Computed properties of HfNbV2O8 (P2/m)

The starting structure is that of VO2 (P4_2/mnm), with 1/4 of the V replaced by Nb and 1/4 of the V replaced by Hf in one ordered arrangement.

How was it computed?
LDA: plane-wave DFT (VASP), gave the structure
CHGNet 0.3.0: machine-learned potential, relaxed for itself

Computing times, on virtual CPUs of a shared server
Method | k-points | One run
LDA (VASP) | 7×10×4 | 2.9 min on 8 CPUs
CHGNet 0.3.0 | n/a | under 1 s on 1 CPU
One run is the wall time to compute the 12-atom cell from scratch, at fixed geometry with those k-points, plus any analysis of its bands, orbitals and charges, which differs between methods.

A machine-learned potential finds that this structure, once disturbed, distorts and gains at least 13 meV per atom. LDA often misses the gap of magnetic compounds like this one. The spins were started parallel, and another order may lie lower. The k-mesh alone can make changes of about 3% in the density of states, so its trend here is hardly resolved.

Where are the atoms?
The crystal is monoclinic (P2/m). Its primitive cell in JSON:
{"lattice_angstrom": [[0.0, 4.6107, -0.0002], [3.0106, 0.0, 0.0], [0.0, 0.0457, -9.234]], "species": ["O", "O", "O", "O", "O", "O", "O", "O", "V", "V", "Nb", "Hf"], "fractional": [[0.2977, 0.0, 0.9004], [0.7023, 0.0, 0.0996], [0.8062, 0.5, 0.8497], [0.1938, 0.5, 0.1503], [0.2935, 0.0, 0.3957], [0.7065, 0.0, 0.6043], [0.814, 0.5, 0.3387], [0.186, 0.5, 0.6613], [0.9985, 0.0, 0.7486], [0.0015, 0.0, 0.2514], [0.5, 0.5, 0.0], [0.5, 0.5, 0.5]]}

What does the calculation predict?
Property | Method and value
Formation energy (eV/atom) | LDA gives −3.057
Spin moment per atom (μB) | LDA gives 0.24
Volume per atom (Å³) | LDA gives 10.68, CHGNet 0.3.0 gives 11.50
Bulk modulus (GPa) | CHGNet 0.3.0 gives 184

It has no band gap in LDA, and the states at the Fermi level are mainly V d.

What is known of its stability?
At 0 K, CHGNet 0.3.0 finds it unstable, with imaginary vibration at the zone centre (down to 530i cm⁻¹).